Relaxed structures: ScNbO4

The crystal structure of ScNbO4 was changed from P2/c to C2/m or I41/a. The composition was held, and the atoms and the lattice relaxed within each structure's symmetry.

ScNbO4 (P2/c), relaxed in LDA (GPAW):
{"group": "P2/c", "cell": {"a": 4.763, "b": 5.581, "c": 5.006, "beta": 91.14}, "sites": [["Nb", "2f", 0.5, 0.3131, 0.25], ["O", "4g", 0.2362, 0.1116, 0.0919], ["O", "4g", 0.2807, 0.3956, 0.5604], ["Sc", "2e", 0, 0.1854, 0.75]]}

ScNbO4 (C2/m), relaxed in LDA (GPAW):
{"group": "C2/m", "cell": {"a": 12.681, "b": 3.846, "c": 6.746, "beta": 107.14}, "sites": [["Nb", "4i", 0.1015, 0, 0.7193], ["O", "4i", 0.0517, 0, 0.3657], ["O", "4i", 0.1302, 0.5, 0.6986], ["O", "4i", 0.1358, 0, 0.9943], ["O", "4i", 0.2499, 0.5, 0.3561], ["Sc", "4i", 0.1984, 0, 0.3029]]}
